Relaxed structures: Cr2Cl3Br3

In a sheet of Cr2Cl3Br3, a fraction x of the Cl atoms was replaced by I. Every composition used one cell of 8 atoms with 3 of these sites, and the atoms and the in-plane lattice relaxed.

A sheet of Cr2Cl3Br3, spin-polarized, relaxed in r2SCAN (VASP):
8
Lattice="6.2047 0 0 -3.1023 5.3734 0 0 0 15.7606" pbc="T T F"
Cl 2.303 0 6.495
Cl -1.152 1.995 6.495
Cl 1.951 3.379 6.495
Cr 3.102 1.791 7.813
Cr 0 3.582 7.813
Br 4.067 0 9.264
Br 1.069 1.851 9.264
Br -2.034 3.522 9.264

A sheet of Cr2Cl3Br3, spin-polarized, relaxed in PBE (GPAW):
8
Lattice="6.2516 0 0 -3.1258 5.4141 0 0 0 15.7606" pbc="T T F"
Cl 2.339 0 6.492
Cl -1.169 2.026 6.492
Cl 1.956 3.389 6.492
Cr 3.126 1.805 7.81
Cr 0 3.609 7.81
Br 4.085 0 9.269
Br 1.083 1.876 9.269
Br -2.042 3.538 9.269

A sheet of Cr2Cl3Br3, spin-polarized, relaxed in MS2 (GPAW):
8
Lattice="6.2075 0 0 -3.1037 5.3758 0 0 0 15.7606" pbc="T T F"
Cl 2.304 0 6.495
Cl -1.152 1.995 6.495
Cl 1.952 3.381 6.495
Cr 3.104 1.792 7.813
Cr 0 3.584 7.813
Br 4.061 0 9.264
Br 1.073 1.859 9.264
Br -2.031 3.517 9.264

A sheet of Cr2Cl3Br3, spin-polarized, relaxed in LDA (CP2K):
8
Lattice="6.0318 0 0 -3.0159 5.2237 0 0 0 15.7606" pbc="T T F"
Cl 2.219 0 6.52
Cl -1.11 1.922 6.52
Cl 1.906 3.302 6.52
Cr 3.016 1.741 7.808
Cr 0 3.482 7.808
Br 3.986 0 9.242
Br 1.023 1.772 9.242
Br -1.993 3.452 9.242

A sheet of Cr2ICl2Br3, spin-polarized, relaxed in r2SCAN (VASP):
8
Lattice="6.4127 -0.1051 0 -3.2974 5.501 0 0 0 15.8424" pbc="T T F"
I 2.032 3.52 6.238
Cl 5.178 1.904 6.603
Cl -0.94 5.436 6.603
Cr 3.204 1.731 7.896
Cr -0.103 3.64 7.896
Br 1.088 1.885 9.253
Br 4.27 3.444 9.367
Br 0.847 5.42 9.367

A sheet of Cr2ICl2Br3, spin-polarized, relaxed in PBE (GPAW):
8
Lattice="6.4614 -0.1075 0 -3.3238 5.542 0 0 0 15.8424" pbc="T T F"
I 2.038 3.529 6.232
Cl 5.209 1.931 6.601
Cl -0.932 5.477 6.601
Cr 3.229 1.742 7.893
Cr -0.106 3.668 7.893
Br 1.105 1.914 9.255
Br 4.31 3.453 9.374
Br 0.835 5.459 9.374

A sheet of Cr2ICl2Br3, spin-polarized, relaxed in MS2 (GPAW):
8
Lattice="6.413 -0.1033 0 -3.2959 5.5022 0 0 0 15.8424" pbc="T T F"
I 2.033 3.521 6.246
Cl 5.178 1.909 6.602
Cl -0.936 5.439 6.602
Cr 3.205 1.731 7.895
Cr -0.103 3.641 7.895
Br 1.092 1.892 9.252
Br 4.277 3.439 9.366
Br 0.84 5.423 9.366

A sheet of Cr2ICl2Br3, spin-polarized, relaxed in LDA (CP2K):
8
Lattice="6.2305 -0.1089 0 -3.2095 5.3413 0 0 0 15.8424" pbc="T T F"
I 1.986 3.44 6.261
Cl 5.038 1.822 6.628
Cl -0.941 5.274 6.628
Cr 3.11 1.673 7.893
Cr -0.107 3.53 7.893
Br 1.037 1.797 9.23
Br 4.129 3.368 9.344
Br 0.852 5.26 9.344

A sheet of Cr2I2ClBr3, spin-polarized, relaxed in r2SCAN (VASP):
8
Lattice="6.4872 -0.0706 0 -3.3048 5.724 0 0 0 15.9167" pbc="T T F"
I 2.084 3.686 6.343
I -1.051 5.691 6.343
Cl -1.198 2.076 6.715
Cr 3.279 1.873 7.972
Cr -0.079 3.75 7.972
Br 1.175 2.037 9.356
Br 0.831 5.654 9.356
Br -2.102 3.642 9.458

A sheet of Cr2I2ClBr3, spin-polarized, relaxed in PBE (GPAW):
8
Lattice="6.5262 -0.0778 0 -3.3305 5.7686 0 0 0 15.9167" pbc="T T F"
I 2.088 3.697 6.338
I -1.05 5.73 6.338
Cl -1.216 2.107 6.712
Cr 3.297 1.883 7.97
Cr -0.084 3.777 7.97
Br 1.188 2.067 9.359
Br 0.812 5.695 9.359
Br -2.109 3.654 9.468

A sheet of Cr2I2ClBr3, spin-polarized, relaxed in MS2 (GPAW):
8
Lattice="6.4829 -0.0688 0 -3.3011 5.7176 0 0 0 15.9167" pbc="T T F"
I 2.081 3.676 6.348
I -1.042 5.685 6.348
Cl -1.198 2.075 6.714
Cr 3.278 1.872 7.971
Cr -0.078 3.746 7.971
Br 1.176 2.042 9.354
Br 0.825 5.651 9.354
Br -2.099 3.636 9.454

A sheet of Cr2I2ClBr3, spin-polarized, relaxed in LDA (CP2K):
8
Lattice="6.2989 -0.0648 0 -3.2056 5.5522 0 0 0 15.9167" pbc="T T F"
I 2.037 3.601 6.363
I -1.044 5.524 6.363
Cl -1.149 1.989 6.746
Cr 3.19 1.818 7.972
Cr -0.076 3.634 7.972
Br 1.126 1.947 9.334
Br 0.844 5.486 9.334
Br -2.06 3.568 9.432

A sheet of Cr2I3Br3, spin-polarized, relaxed in r2SCAN (VASP):
8
Lattice="6.7135 0 0 -3.3567 5.8141 0 0 0 15.9909" pbc="T T F"
I 2.303 0 6.455
I -1.151 1.994 6.455
I 2.205 3.82 6.455
Cr 3.357 1.938 8.043
Cr 0 3.876 8.043
Br 4.188 0 9.452
Br 1.263 2.188 9.452
Br -2.094 3.627 9.452

A sheet of Cr2I3Br3, spin-polarized, relaxed in PBE (GPAW):
8
Lattice="6.747 0 0 -3.3735 5.8431 0 0 0 15.9909" pbc="T T F"
I 2.325 0 6.451
I -1.162 2.013 6.451
I 2.211 3.83 6.451
Cr 3.373 1.948 8.042
Cr 0 3.895 8.042
Br 4.192 0 9.457
Br 1.277 2.212 9.457
Br -2.096 3.631 9.457

A sheet of Cr2I3Br3, spin-polarized, relaxed in MS2 (GPAW):
8
Lattice="6.6984 0 0 -3.3492 5.801 0 0 0 15.9909" pbc="T T F"
I 2.308 0 6.459
I -1.154 1.999 6.459
I 2.195 3.802 6.459
Cr 3.349 1.934 8.042
Cr 0 3.867 8.042
Br 4.178 0 9.449
Br 1.26 2.183 9.449
Br -2.089 3.618 9.449

A sheet of Cr2I3Br3, spin-polarized, relaxed in LDA (CP2K):
8
Lattice="6.5221 0 0 -3.261 5.6483 0 0 0 15.9909" pbc="T T F"
I 2.207 0 6.48
I -1.104 1.911 6.48
I 2.157 3.737 6.48
Cr 3.261 1.883 8.044
Cr 0 3.766 8.044
Br 4.097 0 9.427
Br 1.213 2.1 9.427
Br -2.048 3.548 9.427
